Relaxed structures: Mg5In2Ga

Films of Mg5In2Ga with (100) faces were cut to different thicknesses. Each has the bulk's composition, and bare surfaces. Indices refer to the conventional cell of the ordered crystal (I4/mmm). On the tetragonal axes of the simpler crystal in which Mg and Ga aren't told apart, (100) is of the type {110}. The in-plane lattice was held at the bulk's, and all atoms relaxed.

Mg5In2Ga (I4/mmm), relaxed in PBEsol:
{"group": "I4/mmm", "cell": {"a": 4.456, "c": 17.192}, "sites": [["Ga", "2b", 0, 0, 0.5], ["In", "4e", 0, 0, 0.2479], ["Mg", "2a", 0, 0, 0], ["Mg", "8g", 0, 0.5, 0.1201]]}

The (100) surface of Mg5In2Ga (I4/mmm), 4.5 Å film, relaxed in r2SCAN:
16
Lattice="17.1441 0 0 0 4.4723 0 0 0 15.2276" pbc="T T F"
Mg 8.572 2.236 6.069
Mg 6.118 0 6.24
Mg 11.026 0 6.24
In 4.088 2.236 6.362
In 13.056 2.236 6.362
Mg 1.96 0 6.834
Mg 15.184 0 6.834
Ga 0 2.236 7.517
Ga 8.572 0 7.711
Mg 6.612 2.236 8.394
Mg 10.532 2.236 8.394
In 4.484 0 8.865
In 12.66 0 8.865
Mg 2.454 2.236 8.988
Mg 14.691 2.236 8.988
Mg 0 0 9.158

The (100) surface of Mg5In2Ga (I4/mmm), 4.5 Å film, relaxed in PBEsol:
16
Lattice="17.1934 0 0 0 4.4557 0 0 0 15.2276" pbc="T T F"
Mg 8.597 2.228 6.065
Mg 6.149 0 6.221
Mg 11.045 0 6.221
In 4.106 2.228 6.376
In 13.088 2.228 6.376
Mg 1.969 0 6.796
Mg 15.225 0 6.796
Ga 0 2.228 7.458
Ga 8.597 0 7.77
Mg 6.628 2.228 8.431
Mg 10.565 2.228 8.431
In 4.491 0 8.851
In 12.702 0 8.851
Mg 2.448 2.228 9.007
Mg 14.745 2.228 9.007
Mg 0 0 9.163

The (100) surface of Mg5In2Ga (I4/mmm), 6.7 Å film, relaxed in r2SCAN:
24
Lattice="17.1441 0 0 0 4.4723 0 0 0 17.4552" pbc="T T F"
In 4.245 2.236 6.167
In 12.9 2.236 6.167
Mg 2.018 0 6.455
Mg 15.126 0 6.455
Mg 6.369 0 6.59
Mg 10.775 0 6.59
Mg 8.572 2.236 6.867
Ga 0 2.236 6.993
Mg 0 0 8.728
In 4.151 0 8.728
Ga 8.572 0 8.728
In 12.993 0 8.728
Mg 2.245 2.236 8.728
Mg 6.173 2.236 8.728
Mg 10.971 2.236 8.728
Mg 14.899 2.236 8.728
Ga 0 2.236 10.462
Mg 8.572 2.236 10.588
Mg 6.369 0 10.865
Mg 10.775 0 10.865
Mg 2.018 0 11.001
Mg 15.126 0 11.001
In 4.245 2.236 11.288
In 12.9 2.236 11.288

The (100) surface of Mg5In2Ga (I4/mmm), 6.7 Å film, relaxed in PBEsol:
24
Lattice="17.1934 0 0 0 4.4557 0 0 0 17.4552" pbc="T T F"
In 4.233 2.228 6.208
In 12.961 2.228 6.208
Mg 2.02 0 6.436
Mg 15.174 0 6.436
Mg 6.377 0 6.567
Mg 10.816 0 6.567
Mg 8.597 2.228 6.827
Ga 0 2.228 6.973
Mg 0 0 8.728
In 4.166 0 8.728
Ga 8.597 0 8.728
In 13.027 0 8.728
Mg 2.244 2.228 8.728
Mg 6.223 2.228 8.728
Mg 10.97 2.228 8.728
Mg 14.95 2.228 8.728
Ga 0 2.228 10.482
Mg 8.597 2.228 10.628
Mg 6.377 0 10.888
Mg 10.816 0 10.888
Mg 2.02 0 11.02
Mg 15.174 0 11.02
In 4.233 2.228 11.247
In 12.961 2.228 11.247

The (100) surface of Mg5In2Ga (I4/mmm), 8.9 Å film, relaxed in r2SCAN:
32
Lattice="17.1441 0 0 0 4.4723 0 0 0 19.6828" pbc="T T F"
In 4.051 2.236 6.147
In 13.094 2.236 6.147
Mg 6.316 0 6.41
Mg 10.828 0 6.41
Mg 1.711 0 6.604
Mg 15.433 0 6.604
Mg 8.572 2.236 6.788
Ga 0 2.236 7.205
In 4.124 0 8.476
In 13.021 0 8.476
Ga 8.572 0 8.575
Mg 6.117 2.236 8.572
Mg 11.027 2.236 8.572
Mg 2.222 2.236 8.92
Mg 14.922 2.236 8.92
Mg 0 0 9.219
Mg 8.572 2.236 10.464
Mg 6.35 0 10.763
Mg 10.794 0 10.763
Mg 2.455 0 11.111
Mg 14.689 0 11.111
Ga 0 2.236 11.108
In 4.449 2.236 11.206
In 12.696 2.236 11.206
Ga 8.572 0 12.478
Mg 0 0 12.895
Mg 6.861 2.236 13.079
Mg 10.284 2.236 13.079
Mg 2.256 2.236 13.273
Mg 14.889 2.236 13.273
In 4.521 0 13.535
In 12.623 0 13.535

The (100) surface of Mg5In2Ga (I4/mmm), 8.9 Å film, relaxed in PBEsol:
32
Lattice="17.1934 0 0 0 4.4557 0 0 0 19.6828" pbc="T T F"
In 4.057 2.228 6.197
In 13.137 2.228 6.197
Mg 6.307 0 6.383
Mg 10.886 0 6.383
Mg 1.77 0 6.58
Mg 15.424 0 6.58
Mg 8.597 2.228 6.688
Ga 0 2.228 7.173
In 4.153 0 8.544
In 13.041 0 8.544
Ga 8.597 0 8.559
Mg 6.2 2.228 8.562
Mg 10.994 2.228 8.562
Mg 2.205 2.228 8.919
Mg 14.989 2.228 8.919
Mg 0 0 9.176
Mg 8.597 2.228 10.507
Mg 6.392 0 10.763
Mg 10.801 0 10.763
Mg 2.397 0 11.121
Mg 14.796 0 11.121
Ga 0 2.228 11.123
In 4.444 2.228 11.139
In 12.749 2.228 11.139
Ga 8.597 0 12.509
Mg 0 0 12.995
Mg 6.827 2.228 13.103
Mg 10.366 2.228 13.103
Mg 2.289 2.228 13.3
Mg 14.904 2.228 13.3
In 4.54 0 13.485
In 12.653 0 13.485

The (100) surface of Mg5In2Ga (I4/mmm), 11.1 Å film, relaxed in r2SCAN:
40
Lattice="17.1441 0 0 0 4.4723 0 0 0 21.9104" pbc="T T F"
In 4.244 2.236 6.268
In 12.9 2.236 6.268
Mg 1.824 0 6.463
Mg 6.451 0 6.515
Mg 10.693 0 6.515
Mg 15.32 0 6.463
Mg 8.572 2.236 6.613
Ga 0 2.236 6.962
In 4.204 0 8.564
In 12.94 0 8.564
Mg 2.149 2.236 8.746
Mg 6.429 2.236 8.695
Mg 10.715 2.236 8.695
Mg 14.995 2.236 8.746
Ga 8.572 0 8.784
Mg 0 0 8.93
Mg 2.241 0 10.955
Mg 6.463 0 10.955
Mg 10.681 0 10.955
Mg 14.903 0 10.955
Ga 0 2.236 10.955
In 4.369 2.236 10.955
Mg 8.572 2.236 10.955
In 12.775 2.236 10.955
Mg 0 0 12.98
Ga 8.572 0 13.126
Mg 2.149 2.236 13.164
Mg 6.429 2.236 13.215
Mg 10.715 2.236 13.215
Mg 14.995 2.236 13.164
In 4.204 0 13.346
In 12.94 0 13.346
Ga 0 2.236 14.949
Mg 8.572 2.236 15.298
Mg 1.824 0 15.448
Mg 6.451 0 15.395
Mg 10.693 0 15.395
Mg 15.32 0 15.448
In 4.244 2.236 15.642
In 12.9 2.236 15.642

The (100) surface of Mg5In2Ga (I4/mmm), 11.1 Å film, relaxed in PBEsol:
40
Lattice="17.1934 0 0 0 4.4557 0 0 0 21.9104" pbc="T T F"
In 4.229 2.228 6.295
In 12.965 2.228 6.295
Mg 1.866 0 6.442
Mg 15.328 0 6.442
Mg 6.434 0 6.504
Mg 10.759 0 6.504
Mg 8.597 2.228 6.629
Ga 0 2.228 6.947
In 4.212 0 8.602
In 12.981 0 8.602
Mg 6.439 2.228 8.702
Mg 10.754 2.228 8.702
Ga 8.597 0 8.797
Mg 2.148 2.228 8.754
Mg 15.045 2.228 8.754
Mg 0 0 8.903
Mg 2.214 0 10.955
Mg 6.476 0 10.955
Mg 10.718 0 10.955
Mg 14.979 0 10.955
Ga 0 2.228 10.955
In 4.369 2.228 10.955
Mg 8.597 2.228 10.955
In 12.825 2.228 10.955
Mg 0 0 13.007
Ga 8.597 0 13.113
Mg 2.148 2.228 13.157
Mg 6.439 2.228 13.208
Mg 10.754 2.228 13.208
Mg 15.045 2.228 13.157
In 4.212 0 13.308
In 12.981 0 13.308
Ga 0 2.228 14.963
Mg 8.597 2.228 15.282
Mg 6.434 0 15.407
Mg 10.759 0 15.407
Mg 1.866 0 15.468
Mg 15.328 0 15.468
In 4.229 2.228 15.616
In 12.965 2.228 15.616
